Computed properties of CrFeRh4Ge2 (R-3m)

The starting structure is that of MnRh2Ge (Fm-3m), with Mn replaced by equal parts of Cr and Fe in one ordered arrangement.

VASP relaxed the cell in PBEsol, with PBE PAW potentials (Cr_pv, Fe, Ge_d, Rh_pv), a 500 eV cutoff, Gaussian smearing of 0.1 eV. That geometry also served for r2SCAN (VASP) and PW91 (GPAW). A copy was also relaxed with the machine-learned potential PET-OMat-S.

Computing times, on virtual CPUs of a shared server
Method | k-points | One run
PBEsol (VASP) | 10×10×10 | not given
PW91 (GPAW) | 10×10×10 | 7 min on 8 CPUs
r2SCAN (VASP) | 10×10×10 | not given
PET-OMat-S | n/a | under 1 s on 1 CPU
One run is the wall time to compute the 8-atom cell from scratch, at fixed geometry with those k-points, plus any analysis of its bands, orbitals and charges, which differs between methods.

A machine-learned potential finds that this structure, once disturbed, distorts and gains at least 42 meV per atom. The density of states is a broadened average over interpolated bands, and can be 20% or more from the value at the Fermi level itself. The spins were started parallel, and another order may lie lower.

The crystal is trigonal (R-3m). Its primitive cell in fractional coordinates:
a, b, c = 4.246, 4.246, 7.293 Å; α, β, γ = 90°, 106.93°, 120°
Cr 0 0.5 0.5
Fe 0 0 0
Ge 0.4965 0.2483 0.7448
Ge 0.5035 0.7517 0.2552
Rh 0.2565 0.6282 0.8847
Rh 0.7435 0.3718 0.1153
Rh 0.2469 0.1234 0.3703
Rh 0.7531 0.8766 0.6297

At 0 K, PET-OMat-S finds it unstable against strain.

Property | Method and value
Formation energy (eV/atom) | PBEsol gives −0.267, PET-OMat-S gives −0.271
Spin moment per atom (μB) | PBEsol gives 0.96, r2SCAN gives 1.14, PW91 gives 0.96
Volume per atom (Å³) | PBEsol gives 13.41, PET-OMat-S gives 13.95
Density of states at E_F (states/eV per atom) | PBEsol gives 1.00, r2SCAN gives 0.70, PW91 gives 0.90

It has no band gap in PBEsol, and the states at the Fermi level are mainly Rh d and Fe d.